Crystal record: Mg3Au4Zn (P4/mmm)

The starting structure is a calculated one from the Alexandria database (agm005948384).

Method
The geometry is from r2SCAN (our DFT code, 500 eV cutoff) under symmetry constraints. Values from PBEsol (our DFT code) and the machine-learned potential PET-OMAD-S follow a separate relaxation.

Computing times, on virtual CPUs of a shared AMD EPYC server
Method | k-points | One run
r2SCAN (our DFT code) | 11×11×3 | 50 s on 1 CPU
r2SCAN (VASP) | 11×11×3 | not given
PBEsol (our DFT code) | 11×11×3 | 35 s on 1 CPU
r2SCAN+SOC (our DFT code) | 11×11×3 | 53 s on 2 CPUs
HSE06 (our DFT code) | 10×10×3 | 42 s on 6 CPUs
PET-OMAD-S | n/a | under 1 s on 1 CPU
One run is the wall time to compute the 8-atom cell from scratch, at fixed geometry with those k-points, plus any analysis of its bands, orbitals and charges, which differs between methods.

The density of states is a broadened average over interpolated bands, and can be 20% or more from the value at the Fermi level itself.

Structure
The crystal is tetragonal, P4/mmm (No. 123), with a = 3.264 Å, c = 12.756 Å. Its sites are Mg 1a (0, 0, 0), 2g (0, 0, 0.2557); Zn 1b (0, 0, 1/2); Au 2h (1/2, 1/2, 0.1281), 2h (1/2, 1/2, 0.3830).

Stability
At 0 K, PBEsol finds no imaginary vibration at the zone centre.

Properties
Property | Method and value
Formation energy (eV/atom) | r2SCAN gives −0.517, PBEsol gives −0.508, PET-OMAD-S gives −0.506
Volume per atom (Å³) | r2SCAN gives 16.99, PBEsol gives 16.75, PET-OMAD-S gives 16.72
Bulk modulus (GPa) | PBEsol gives 102, PET-OMAD-S gives 94
Density of states at E_F (states/eV per atom) | r2SCAN gives 0.24, PBEsol gives 0.25
Shear modulus (GPa) | PBEsol gives 31, PET-OMAD-S gives 31
Debye temperature from elasticity (K) | PBEsol gives 216, PET-OMAD-S gives 214
Highest phonon at Γ (cm⁻¹) | PBEsol gives 277, PET-OMAD-S gives 268

It has no band gap in r2SCAN. It has none in HSE06 either.